Relaxed structures: TiSn2SiO8

In TiSn2SiO8, a fraction x of the Sn atoms was replaced by Zr. Every composition used one cell of 12 atoms with 2 of these sites, and the atoms and the lattice relaxed.

TiZr2SiO8 (C2/m), unstable to distortion according to a learned potential, relaxed in PBE (VASP):
{"group": "C2/m", "cell": {"a": 9.297, "b": 6.154, "c": 4.688, "beta": 90.76}, "sites": [["O", "4i", 0.1404, 0, 0.8067], ["O", "4i", 0.1433, 0.5, 0.7761], ["O", "8j", 0.0911, 0.2708, 0.322], ["Si", "2d", 0, 0.5, 0.5], ["Ti", "2c", 0, 0, 0.5], ["Zr", "4e", 0.25, 0.25, 0]]}
